Relaxed structures: SnBiSbSe4

In SnBiSbSe4, every Sn atom was replaced by Ge or Pb. Each began in the structure of SnBiSbSe4, and the atoms and the lattice relaxed within its symmetry.

SnBiSbSe4 (R3m), relaxed in LDA (SIESTA):
{"group": "R3m", "cell": {"a": 4.114, "c": 38.427}, "sites": [["Bi", "3a", 0, 0, 0.9999], ["Sb", "3a", 0, 0, 0.4304], ["Se", "3a", 0, 0, 0.136], ["Se", "3a", 0, 0, 0.2901], ["Se", "3a", 0, 0, 0.7145], ["Se", "3a", 0, 0, 0.8622], ["Sn", "3a", 0, 0, 0.5668]]}

GeBiSbSe4 (R3m), relaxed in rev-vdW-DF2 (VASP):
{"group": "R3m", "cell": {"a": 4.064, "c": 39.015}, "sites": [["Bi", "3a", 0, 0, 0.0023], ["Ge", "3a", 0, 0, 0.4332], ["Sb", "3a", 0, 0, 0.57], ["Se", "3a", 0, 0, 0.1325], ["Se", "3a", 0, 0, 0.2863], ["Se", "3a", 0, 0, 0.712], ["Se", "3a", 0, 0, 0.8638]]}

GeBiSbSe4 (R3m), relaxed in LDA (SIESTA):
{"group": "R3m", "cell": {"a": 4.04, "c": 37.925}, "sites": [["Bi", "3a", 0, 0, 0.9972], ["Ge", "3a", 0, 0, 0.5668], ["Sb", "3a", 0, 0, 0.4311], ["Se", "3a", 0, 0, 0.1384], ["Se", "3a", 0, 0, 0.2862], ["Se", "3a", 0, 0, 0.7138], ["Se", "3a", 0, 0, 0.8665]]}

PbBiSbSe4 (R3m), relaxed in r2SCAN+rVV10 (VASP):
{"group": "R3m", "cell": {"a": 4.14, "c": 40.228}, "sites": [["Bi", "3a", 0, 0, 0.9979], ["Pb", "3a", 0, 0, 0.4338], ["Sb", "3a", 0, 0, 0.5713], ["Se", "3a", 0, 0, 0.1383], ["Se", "3a", 0, 0, 0.2856], ["Se", "3a", 0, 0, 0.7049], ["Se", "3a", 0, 0, 0.8683]]}

PbBiSbSe4 (R3m), relaxed in LDA (SIESTA):
{"group": "R3m", "cell": {"a": 4.143, "c": 38.655}, "sites": [["Bi", "3a", 0, 0, 0.0014], ["Pb", "3a", 0, 0, 0.5658], ["Sb", "3a", 0, 0, 0.4307], ["Se", "3a", 0, 0, 0.1356], ["Se", "3a", 0, 0, 0.2923], ["Se", "3a", 0, 0, 0.7147], ["Se", "3a", 0, 0, 0.8595]]}

GeBiSbSe4 (R3m), held on the lattice of SnBiSbSe4, relaxed in rev-vdW-DF2 (VASP):
{"group": "R3m", "cell": {"a": 4.14, "c": 39.58}, "sites": [["Bi", "3a", 0, 0, 0.0016], ["Ge", "3a", 0, 0, 0.4331], ["Sb", "3a", 0, 0, 0.5713], ["Se", "3a", 0, 0, 0.1314], ["Se", "3a", 0, 0, 0.2865], ["Se", "3a", 0, 0, 0.7098], ["Se", "3a", 0, 0, 0.8662]]}

GeBiSbSe4 (R3m), held on the lattice of SnBiSbSe4, relaxed in r2SCAN+rVV10 (VASP):
{"group": "R3m", "cell": {"a": 4.106, "c": 40.159}, "sites": [["Bi", "3a", 0, 0, 0.9986], ["Ge", "3a", 0, 0, 0.5677], ["Sb", "3a", 0, 0, 0.4272], ["Se", "3a", 0, 0, 0.1313], ["Se", "3a", 0, 0, 0.2915], ["Se", "3a", 0, 0, 0.713], ["Se", "3a", 0, 0, 0.8705]]}

GeBiSbSe4 (R3m), held on the lattice of SnBiSbSe4, relaxed in LDA (SIESTA):
{"group": "R3m", "cell": {"a": 4.113, "c": 38.434}, "sites": [["Bi", "3a", 0, 0, 0.9978], ["Ge", "3a", 0, 0, 0.5667], ["Sb", "3a", 0, 0, 0.4302], ["Se", "3a", 0, 0, 0.1364], ["Se", "3a", 0, 0, 0.288], ["Se", "3a", 0, 0, 0.7136], ["Se", "3a", 0, 0, 0.8674]]}
